Relaxed structures: GeSi15

In GeSi15, every Ge atom was replaced by C or Sn. Each began in the structure of GeSi15, and the atoms and the lattice relaxed within its symmetry.

CSi15 (Amm2), relaxed in PBEsol (GPAW):
{"group": "Amm2", "cell": {"a": 3.752, "b": 7.528, "c": 21.12}, "sites": [["C", "2b", 0.5, 0, 0.2514], ["Si", "2a", 0, 0, 0.2043], ["Si", "2a", 0, 0, 0.4417], ["Si", "2a", 0, 0, 0.6862], ["Si", "2a", 0, 0, 0.9271], ["Si", "2b", 0.5, 0, 0.5069], ["Si", "2b", 0.5, 0, 0.751], ["Si", "2b", 0.5, 0, 0.9934], ["Si", "4d", 0, 0.2337, 0.3695], ["Si", "4d", 0, 0.2345, 0.1307], ["Si", "4e", 0.5, 0.2141, 0.3037], ["Si", "4e", 0.5, 0.2364, 0.0651]]}

SnSi15 (Amm2), relaxed in PBEsol (GPAW):
{"group": "Amm2", "cell": {"a": 3.894, "b": 7.792, "c": 21.992}, "sites": [["Si", "2a", 0, 0, 0.1773], ["Si", "2a", 0, 0, 0.4356], ["Si", "2a", 0, 0, 0.6884], ["Si", "2a", 0, 0, 0.9421], ["Si", "2b", 0.5, 0, 0.0032], ["Si", "2b", 0.5, 0, 0.4969], ["Si", "2b", 0.5, 0, 0.7504], ["Si", "4d", 0, 0.242, 0.6223], ["Si", "4d", 0, 0.2428, 0.8777], ["Si", "4e", 0.5, 0.2341, 0.817], ["Si", "4e", 0.5, 0.2433, 0.5611], ["Sn", "2b", 0.5, 0, 0.25]]}
